Computed properties of Nb6InPt (P-4m2)

This crystal was modelled from Nb3Pt (Pm-3n) by making a 2 + 2 superlattice of Pt and In (001) planes.

How was it computed?
r2SCAN: meta-GGA DFT (VASP), gave the structure
PBEsol: plane-wave DFT (VASP), relaxed for itself
SevenNet-l3i5: machine-learned potential, relaxed for itself
LDA: plane-wave DFT (GPAW), at the r2SCAN geometry

Computing times, on virtual CPUs of a shared Intel Xeon server
Method | k-points | One run
r2SCAN (VASP) | 7×7×3 | not given
PBEsol (VASP) | 7×7×3 | not given
LDA (GPAW) | 7×7×3 | 3.7 min on 4 CPUs
rSCAN (VASP) | 7×7×3 | not given
SevenNet-l3i5 | n/a | 1.2 s on 1 CPU
One run is the wall time to compute the 16-atom cell from scratch, at fixed geometry with those k-points, plus any analysis of its bands, orbitals and charges, which differs between methods.

The density of states is a broadened average over interpolated bands, and can be 20% or more from the value at the Fermi level itself.

Where are the atoms?
{"space_group": "P-4m2 (No. 115)", "abc_angstrom": [5.217, 5.217, 10.546], "angles": [90, 90, 90], "sites": [["Nb", "4j", 0.2571, 0, 0.1313], ["Nb", "4j", 0, 0.247, 0.3788], ["Nb", "1b", 0.5, 0.5, 0], ["Nb", "1c", 0.5, 0.5, 0.5], ["Nb", "2f", 0.5, 0.5, 0.2617], ["In", "2g", 0, 0.5, 0.1246], ["Pt", "2g", 0.5, 0, 0.3783]]}

What does the calculation predict?
Method | Formation energy (eV/atom) | Volume per atom (Å³) | Bulk modulus (GPa) | Density of states within 0.4 eV of E_F (states/eV per atom)
r2SCAN | −0.270 | 17.94 | n/a | 0.96
PBEsol | −0.233 | 17.49 | n/a | 1.02
SevenNet-l3i5 | −0.197 | 18.25 | 175 | n/a
LDA | n/a | n/a | n/a | 1.05

It has no band gap in r2SCAN, and the states at the Fermi level are mainly Nb d.

What is known of its stability?
At 0 K, SevenNet-l3i5 finds no imaginary vibration in a supercell of 64 atoms.